Relaxed structures: Mo6CdS8

In Mo6CdS8, one S atom in 16 (next to 1 Cd and 3 Mo) was replaced by O or Se. All runs used one cell of 30 atoms, in which the atoms and the lattice relaxed.

Mo6CdS8 (R-3), relaxed in r2SCAN:
{"group": "R-3", "cell": {"a": 9.424, "c": 10.833}, "sites": [["Cd", "3a", 0, 0, 0], ["Mo", "18f", 0.0147, 0.1717, 0.3965], ["S", "6c", 0, 0, 0.2261], ["S", "18f", 0.0166, 0.3835, 0.2537]]}

Mo6CdS8 (R-3), relaxed in PBEsol:
{"group": "R-3", "cell": {"a": 9.271, "c": 10.755}, "sites": [["Cd", "3a", 0, 0, 0], ["Mo", "18f", 0.0169, 0.1765, 0.3944], ["S", "6c", 0, 0, 0.2262], ["S", "18f", 0.0144, 0.3842, 0.253]]}

Mo6CdS8 (R-3), relaxed in r2SCAN+D3(BJ):
{"group": "R-3", "cell": {"a": 9.317, "c": 10.813}, "sites": [["Cd", "3a", 0, 0, 0], ["Mo", "18f", 0.0157, 0.1737, 0.3959], ["S", "6c", 0, 0, 0.2259], ["S", "18f", 0.0131, 0.3822, 0.253]]}

Mo6CdS8 (R-3), relaxed in HSE06:
{"group": "R-3", "cell": {"a": 9.357, "c": 10.771}, "sites": [["Cd", "3a", 0, 0, 0], ["Mo", "18f", 0.015, 0.1726, 0.3953], ["S", "6c", 0, 0, 0.2256], ["S", "18f", 0.0184, 0.3839, 0.253]]}

O substituting for S (next to 1 Cd and 3 Mo) in Mo6CdS8 (R-3), 1 in 16, relaxed in r2SCAN:
{"group": "R3", "cell": {"a": 9.397, "c": 21.395}, "sites": [["Cd", "3a", 0, 0, 0.0191], ["Cd", "3a", 0, 0, 0.4988], ["Mo", "9b", 0.0148, 0.1725, 0.3004], ["Mo", "9b", 0.0153, 0.1702, 0.8017], ["Mo", "9b", 0.1649, 0.1508, 0.1961], ["Mo", "9b", 0.1727, 0.1557, 0.6972], ["O", "3a", 0, 0, 0.1236], ["S", "3a", 0, 0, 0.386], ["S", "3a", 0, 0, 0.6116], ["S", "3a", 0, 0, 0.8909], ["S", "9b", 0.0079, 0.3846, 0.3729], ["S", "9b", 0.0143, 0.3832, 0.8711], ["S", "9b", 0.0484, 0.7007, 0.4593], ["S", "9b", 0.0502, 0.6989, 0.9579]]}

O substituting for S (next to 1 Cd and 3 Mo) in Mo6CdS8 (R-3), 1 in 16, relaxed in PBEsol:
{"group": "R3", "cell": {"a": 9.24, "c": 21.251}, "sites": [["Cd", "3a", 0, 0, 0.0179], ["Cd", "3a", 0, 0, 0.4989], ["Mo", "9b", 0.0168, 0.177, 0.3016], ["Mo", "9b", 0.0171, 0.1752, 0.8029], ["Mo", "9b", 0.1697, 0.1531, 0.195], ["Mo", "9b", 0.1747, 0.6852, 0.3628], ["O", "3a", 0, 0, 0.1231], ["S", "3a", 0, 0, 0.3862], ["S", "3a", 0, 0, 0.6116], ["S", "3a", 0, 0, 0.891], ["S", "9b", 0.0075, 0.3845, 0.3734], ["S", "9b", 0.0117, 0.3838, 0.8719], ["S", "9b", 0.0488, 0.7027, 0.4589], ["S", "9b", 0.0507, 0.7021, 0.9572]]}

O substituting for S (next to 1 Cd and 3 Mo) in Mo6CdS8 (R-3), 1 in 16, relaxed in r2SCAN+D3(BJ):
{"group": "R3", "cell": {"a": 9.29, "c": 21.358}, "sites": [["Cd", "3a", 0, 0, 0.0188], ["Cd", "3a", 0, 0, 0.4989], ["Mo", "9b", 0.0156, 0.1743, 0.3008], ["Mo", "9b", 0.016, 0.1723, 0.802], ["Mo", "9b", 0.167, 0.1518, 0.1958], ["Mo", "9b", 0.1745, 0.1569, 0.6969], ["O", "3a", 0, 0, 0.1233], ["S", "3a", 0, 0, 0.3862], ["S", "3a", 0, 0, 0.6115], ["S", "3a", 0, 0, 0.8911], ["S", "9b", 0.0047, 0.3828, 0.3734], ["S", "9b", 0.011, 0.3821, 0.8717], ["S", "9b", 0.047, 0.7024, 0.4588], ["S", "9b", 0.0488, 0.7012, 0.9574]]}

O substituting for S (next to 1 Cd and 3 Mo) in Mo6CdS8 (R-3), 1 in 16, relaxed in HSE06:
{"group": "R3", "cell": {"a": 9.357, "c": 21.246}, "sites": [["Cd", "3a", 0, 0, 0.0189], ["Cd", "3a", 0, 0, 0.4988], ["Mo", "9b", 0.0151, 0.1693, 0.8018], ["Mo", "9b", 0.016, 0.1733, 0.3006], ["Mo", "9b", 0.1642, 0.1499, 0.1961], ["Mo", "9b", 0.1734, 0.1548, 0.6968], ["O", "3a", 0, 0, 0.1233], ["S", "3a", 0, 0, 0.3861], ["S", "3a", 0, 0, 0.6115], ["S", "3a", 0, 0, 0.8913], ["S", "9b", 0.0107, 0.3859, 0.3731], ["S", "9b", 0.0148, 0.3839, 0.8713], ["S", "9b", 0.0493, 0.7007, 0.4592], ["S", "9b", 0.0517, 0.6991, 0.9579]]}

Se substituting for S (next to 1 Cd and 3 Mo) in Mo6CdS8 (R-3), 1 in 16, relaxed in r2SCAN:
{"group": "R3", "cell": {"a": 9.423, "c": 21.84}, "sites": [["Cd", "3a", 0, 0, 0.5004], ["Cd", "3a", 0, 0, 0.9945], ["Mo", "9b", 0.0144, 0.1718, 0.8012], ["Mo", "9b", 0.0146, 0.1715, 0.3022], ["Mo", "9b", 0.1714, 0.1575, 0.6987], ["Mo", "9b", 0.1728, 0.1582, 0.1998], ["S", "3a", 0, 0, 0.3871], ["S", "3a", 0, 0, 0.6138], ["S", "3a", 0, 0, 0.8845], ["S", "9b", 0.0168, 0.383, 0.8739], ["S", "9b", 0.018, 0.3831, 0.3732], ["S", "9b", 0.0497, 0.6999, 0.4603], ["S", "9b", 0.05, 0.701, 0.9609], ["Se", "3a", 0, 0, 0.1093]]}

Se substituting for S (next to 1 Cd and 3 Mo) in Mo6CdS8 (R-3), 1 in 16, relaxed in PBEsol:
{"group": "R3", "cell": {"a": 9.261, "c": 21.69}, "sites": [["Cd", "3a", 0, 0, 0.5004], ["Cd", "3a", 0, 0, 0.9943], ["Mo", "9b", 0.0166, 0.1769, 0.8023], ["Mo", "9b", 0.0168, 0.1765, 0.3033], ["Mo", "9b", 0.1723, 0.6835, 0.8653], ["Mo", "9b", 0.1732, 0.6829, 0.3643], ["S", "3a", 0, 0, 0.387], ["S", "3a", 0, 0, 0.6139], ["S", "3a", 0, 0, 0.8844], ["S", "9b", 0.0146, 0.3835, 0.8743], ["S", "9b", 0.0153, 0.3837, 0.3736], ["S", "9b", 0.0503, 0.7028, 0.4599], ["S", "9b", 0.0505, 0.7036, 0.9605], ["Se", "3a", 0, 0, 0.1092]]}

Se substituting for S (next to 1 Cd and 3 Mo) in Mo6CdS8 (R-3), 1 in 16, relaxed in r2SCAN+D3(BJ):
{"group": "R3", "cell": {"a": 9.315, "c": 21.799}, "sites": [["Cd", "3a", 0, 0, 0.5004], ["Cd", "3a", 0, 0, 0.9945], ["Mo", "9b", 0.0153, 0.1739, 0.8015], ["Mo", "9b", 0.0156, 0.1735, 0.3025], ["Mo", "9b", 0.1734, 0.1586, 0.6984], ["Mo", "9b", 0.1741, 0.6822, 0.8661], ["S", "3a", 0, 0, 0.3872], ["S", "3a", 0, 0, 0.6136], ["S", "3a", 0, 0, 0.8847], ["S", "9b", 0.0133, 0.3816, 0.8743], ["S", "9b", 0.0146, 0.3818, 0.3736], ["S", "9b", 0.0484, 0.7021, 0.4599], ["S", "9b", 0.0487, 0.7031, 0.9605], ["Se", "3a", 0, 0, 0.1092]]}

Se substituting for S (next to 1 Cd and 3 Mo) in Mo6CdS8 (R-3), 1 in 16, relaxed in HSE06:
{"group": "R3", "cell": {"a": 9.354, "c": 21.714}, "sites": [["Cd", "3a", 0, 0, 0.5004], ["Cd", "3a", 0, 0, 0.9945], ["Mo", "9b", 0.0147, 0.1726, 0.8017], ["Mo", "9b", 0.0149, 0.1727, 0.3029], ["Mo", "9b", 0.1725, 0.1583, 0.698], ["Mo", "9b", 0.1736, 0.1588, 0.1993], ["S", "3a", 0, 0, 0.3873], ["S", "3a", 0, 0, 0.6135], ["S", "3a", 0, 0, 0.8847], ["S", "9b", 0.0182, 0.3831, 0.8743], ["S", "9b", 0.0196, 0.3838, 0.3735], ["S", "9b", 0.05, 0.6988, 0.4599], ["S", "9b", 0.0506, 0.6995, 0.9606], ["Se", "3a", 0, 0, 0.1092]]}
